Relaxed structures: IrPt2PdSi4

The amount of Ge in IrPt2PdSi4 was varied, by putting it in place of one Si atom (site 4 of 4) in cells of 32, 16 and 8 atoms. In each cell the atoms and the lattice relaxed.

IrPt2PdSi4 (Pm), relaxed in r2SCAN (VASP):
{"group": "Pm", "cell": {"a": 5.521, "b": 3.564, "c": 6.009, "beta": 90.44}, "sites": [["Ir", "1b", 0.0003, 0.5, 0.1955], ["Pd", "1b", 0.4997, 0.5, 0.3063], ["Pt", "1a", 0.4955, 0, 0.695], ["Pt", "1a", 0.9978, 0, 0.8047], ["Si", "1a", 0.1691, 0, 0.4157], ["Si", "1a", 0.6932, 0, 0.0862], ["Si", "1b", 0.317, 0.5, 0.9225], ["Si", "1b", 0.8274, 0.5, 0.5742]]}

Ge substituting for Si (site 4 of 4) in IrPt2PdSi4 (Pm), 6.25% Ge, relaxed in r2SCAN (VASP):
32
Lattice="-5.5224 0 -6.0071 5.5686 0 -6.0503 -5.5455 -7.1149 0.0216" pbc="T T T"
Pd -2.76 -5.336 -10.233
Pd -2.732 -1.781 -10.203
Si 0.967 -0.007 -9.557
Si -4.579 -3.55 -9.535
Si -6.471 -5.336 -8.584
Ge -0.95 -5.336 -8.563
Si -0.926 -1.782 -8.595
Pt 2.754 -0.038 -7.869
Pt -8.309 -7.107 -7.839
Pt -2.791 -3.519 -7.847
Pt -5.541 -7.107 -7.196
Pt -5.541 -3.565 -7.196
Pt 0.038 -3.503 -7.171
Si -3.756 -5.336 -6.492
Si -3.762 -1.771 -6.467
Si 1.784 -1.786 -6.489
Si -7.222 -7.104 -5.489
Si -7.222 -3.568 -5.489
Si -1.674 -3.551 -5.506
Si 3.871 -0.007 -5.528
Ir -5.505 -5.336 -4.857
Ir 0.017 -5.336 -4.853
Ir -5.524 -1.802 -4.819
Ir 0.021 -1.756 -4.84
Pd -2.751 -5.336 -4.181
Pd -2.755 -1.776 -4.174
Si -4.575 -7.109 -3.501
Si -4.575 -3.563 -3.501
Si -0.949 -1.776 -2.566
Pt -2.786 -3.565 -1.832
Pt 0.015 -0.054 -1.142
Si -3.799 -5.336 -0.456

Ge substituting for Si (site 4 of 4) in IrPt2PdSi4 (Pm), 6.25% Ge, relaxed in PBEsol (VASP):
32
Lattice="-5.4954 0 -5.9748 5.5332 0 -6.0101 -5.5143 -7.1028 0.0177" pbc="T T T"
Pd -2.769 -5.327 -10.159
Pd -2.741 -1.778 -10.134
Si -4.555 -3.545 -9.49
Si 0.959 -0.007 -9.508
Si -6.444 -5.327 -8.528
Ge -0.947 -5.327 -8.506
Si -0.929 -1.779 -8.536
Pt -8.248 -7.096 -7.809
Pt -2.763 -3.513 -7.815
Pt 2.752 -0.039 -7.832
Pt -5.5 -7.097 -7.147
Pt -5.5 -3.557 -7.147
Pt 0.047 -3.499 -7.12
Si -3.734 -5.327 -6.467
Si 1.774 -1.782 -6.457
Si -3.74 -1.769 -6.439
Si -1.678 -3.545 -5.463
Si 3.836 -0.007 -5.48
Si -7.195 -7.091 -5.448
Si -7.195 -3.563 -5.448
Ir -5.49 -5.327 -4.842
Ir 0 -5.327 -4.833
Ir -5.51 -1.798 -4.802
Ir 0.004 -1.753 -4.82
Pd -2.757 -5.327 -4.149
Pd -2.76 -1.773 -4.142
Si -4.548 -7.097 -3.493
Si -4.548 -3.557 -3.493
Si -0.948 -1.773 -2.543
Pt -2.753 -3.559 -1.835
Pt 0.028 -0.052 -1.127
Si -3.772 -5.327 -0.464

Ge substituting for Si (site 4 of 4) in IrPt2PdSi4 (Pm), 12.5% Ge, relaxed in r2SCAN (VASP):
16
Lattice="-5.5506 3.567 0.0216 5.5506 3.567 -0.0216 0.0232 -3.567 -6.0413" pbc="T T T"
Si -1.671 0.01 -5.519
Si 3.88 -0.01 -5.54
Ir 0.015 -1.784 -4.854
Ir 0.046 1.784 -4.875
Pd -2.783 1.784 -4.215
Pd 2.8 1.784 -4.22
Si 0.962 -0.002 -3.537
Si 0.962 3.569 -3.537
Si 4.598 1.784 -2.595
Ge -0.972 1.783 -2.547
Pt 2.741 3.524 -1.848
Pt -2.81 3.61 -1.826
Pt 0.006 -0.045 -1.154
Pt 0.006 3.612 -1.154
Si 1.735 1.784 -0.468
Si 1.772 5.351 -0.484

Ge substituting for Si (site 4 of 4) in IrPt2PdSi4 (Pm), 12.5% Ge, relaxed in PBEsol (VASP):
16
Lattice="-5.5204 3.5588 0.019 5.5204 3.5588 -0.019 0.0203 -3.5588 -6.0059" pbc="T T T"
Si -1.675 0.012 -5.476
Si 3.846 -0.012 -5.495
Ir 0.031 1.779 -4.857
Ir -0.003 -1.779 -4.837
Pd -2.787 1.779 -4.176
Pd 2.764 1.779 -4.184
Si 0.96 -0.003 -3.525
Si 0.96 3.561 -3.525
Si 4.569 1.779 -2.572
Ge -0.965 1.779 -2.526
Pt 2.742 3.515 -1.847
Pt -2.778 3.603 -1.828
Pt 0.018 -0.045 -1.139
Pt 0.018 3.603 -1.139
Si 1.73 1.779 -0.471
Si 1.774 5.338 -0.488

Ge substituting for Si (site 4 of 4) in IrPt2PdSi4 (Pm), 25% Ge, relaxed in r2SCAN (VASP):
8
Lattice="0 -3.5849 0 -5.5662 0 0.024 0.0258 0 -6.0648" pbc="T T T"
Si -1.661 0 -5.537
Ir -5.525 -1.792 -4.865
Pd -2.778 -1.792 -4.25
Si -4.589 0 -3.539
Ge -0.975 -1.792 -2.556
Pt -2.835 0 -1.826
Pt -5.547 0 -1.103
Si -3.818 -1.792 -0.463

Ge substituting for Si (site 4 of 4) in IrPt2PdSi4 (Pm), 25% Ge, relaxed in PBEsol (VASP):
8
Lattice="0 -3.5794 0 -5.5327 0 0.0216 0.0232 0 -6.0256" pbc="T T T"
Si -1.665 0 -5.489
Ir -5.509 -1.79 -4.847
Pd -2.781 -1.79 -4.208
Si -4.558 0 -3.53
Ge -0.966 -1.79 -2.534
Pt -2.802 0 -1.826
Pt -5.502 0 -1.092
Si -3.787 -1.79 -0.469
